Relaxed structures: NaLiO8Cl2

Biaxial strain was applied to NaLiO8Cl2 in the (100) plane. Positive strain is tensile. Indices refer to the conventional cell of the ordered crystal (Amm2). The atoms and the rest of the lattice relaxed, so that the only stress is the imposed one.

NaLiO8Cl2 (Amm2), -2.4% biaxial strain in the (100) plane, relaxed in PBE (VASP):
{"group": "Amm2", "cell": {"a": 7.053, "b": 6.646, "c": 6.755}, "sites": [["Cl", "2a", 0, 0, 0.1704], ["Cl", "2b", 0.5, 0, 0.8149], ["Li", "2b", 0.5, 0, 0.4064], ["Na", "2a", 0, 0, 0.6883], ["O", "4c", 0.1685, 0, 0.2949], ["O", "4c", 0.3343, 0, 0.684], ["O", "4d", 0, 0.1771, 0.0412], ["O", "4e", 0.5, 0.1779, 0.9398]]}

NaLiO8Cl2 (Amm2), -1.2% biaxial strain in the (100) plane, relaxed in PBE (VASP):
{"group": "Amm2", "cell": {"a": 7.017, "b": 6.728, "c": 6.838}, "sites": [["Cl", "2a", 0, 0, 0.8123], ["Cl", "2b", 0.5, 0, 0.1731], ["Li", "2a", 0, 0, 0.4077], ["Na", "2b", 0.5, 0, 0.6868], ["O", "4c", 0.1663, 0, 0.6823], ["O", "4c", 0.3308, 0, 0.2966], ["O", "4d", 0, 0.1759, 0.9353], ["O", "4e", 0.5, 0.1752, 0.0458]]}

NaLiO8Cl2 (Amm2), +1.2% biaxial strain in the (100) plane, relaxed in PBE (VASP):
{"group": "Amm2", "cell": {"a": 6.949, "b": 6.891, "c": 7.004}, "sites": [["Cl", "2a", 0, 0, 0.8081], ["Cl", "2b", 0.5, 0, 0.1803], ["Li", "2a", 0, 0, 0.4104], ["Na", "2b", 0.5, 0, 0.6672], ["O", "4c", 0.1675, 0, 0.68], ["O", "4c", 0.3293, 0, 0.3024], ["O", "4d", 0, 0.1721, 0.9275], ["O", "4e", 0.5, 0.1713, 0.0571]]}

NaLiO8Cl2 (Amm2), +2.4% biaxial strain in the (100) plane, relaxed in PBE (VASP) (doubtful):
{"group": "Amm2", "cell": {"a": 6.905, "b": 6.973, "c": 7.087}, "sites": [["Cl", "2a", 0, 0, 0.1845], ["Cl", "2b", 0.5, 0, 0.8069], ["Li", "2b", 0.5, 0, 0.4124], ["Na", "2a", 0, 0, 0.6475], ["O", "4c", 0.1716, 0, 0.3062], ["O", "4c", 0.3316, 0, 0.68], ["O", "4d", 0, 0.1692, 0.0636], ["O", "4e", 0.5, 0.1702, 0.9246]]}

NaLiO8Cl2 (Amm2), +2.4% biaxial strain in the (100) plane, other dimensions held, relaxed in PBE (VASP):
{"group": "Amm2", "cell": {"a": 6.983, "b": 6.973, "c": 7.087}, "sites": [["Cl", "2a", 0, 0, 0.1852], ["Cl", "2b", 0.5, 0, 0.8054], ["Li", "2b", 0.5, 0, 0.4135], ["Na", "2a", 0, 0, 0.6514], ["O", "4c", 0.1697, 0, 0.3066], ["O", "4c", 0.3332, 0, 0.6785], ["O", "4d", 0, 0.1693, 0.064], ["O", "4e", 0.5, 0.1702, 0.9231]]}
